Crystal record: MgHgF4 (Cmmm)

This crystal was derived from MgZnF4 (Cmmm; itself made from MgF2 by substitution) by replacing Zn by Hg.

We optimised the atoms and lattice with plane-wave PBE in VASP, keeping the symmetry. We then ran the hybrid HSE06@PBE (GPAW) and GLLB-SC (GPAW) on the result. For comparison we relaxed it with the machine-learned potential SevenNet-l3i5.

Computing times, on virtual CPUs of a shared server
Method | k-points | One run
PBE (VASP) | 8×8×12 | not given
GLLB-SC (GPAW) | 8×8×12 | 3.7 min on 2 CPUs
HSE06@PBE (GPAW) | 4×4×7 | 3.2 min on 6 CPUs
SevenNet-l3i5 | n/a | under 1 s on 1 CPU
One run is the wall time to compute the 6-atom cell from scratch, at fixed geometry with those k-points, plus any analysis of its bands, orbitals and charges, which differs between methods.

Spin-orbit coupling is left out of the properties listed below, though the crystal holds Hg.

The crystal is orthorhombic, Cmmm (No. 65), with a = 7.193 Å, b = 7.271 Å, c = 3.300 Å. Its sites are F 4g (0.325, 0, 0), 4j (0, 0.227, 1/2); Mg 2c (0, 1/2, 1/2); Hg 2a (0, 0, 0). Mg has 6 F at 1.99 to 2.08 Å; Hg has 6 F at 2.33 to 2.34 Å.

At 0 K, PBE finds no imaginary vibration at the zone centre.

Property | Method and value
Band gap (eV) | PBE gives 2.09, HSE06@PBE gives 4.08, GLLB-SC gives 4.63
Formation energy (eV/atom) | PBE gives −2.421, SevenNet-l3i5 gives −2.457
Volume per atom (Å³) | PBE gives 14.38, SevenNet-l3i5 gives 14.31
Bulk modulus (GPa) | SevenNet-l3i5 gives 74
Harmonic-mean electron mass (m_e) | GLLB-SC gives 0.674
Highest TO phonon at Γ (cm⁻¹) | PBE gives 456, SevenNet-l3i5 gives 467

In PBE the gap is indirect; the valence edge is mainly F p and Hg d. Local-orbital LDA in the program CP2K disagrees on the harmonic-mean electron mass, giving 0.468 m_e. AM05 in the program Quantum ESPRESSO disagrees on the harmonic-mean electron mass, giving 0.498 m_e.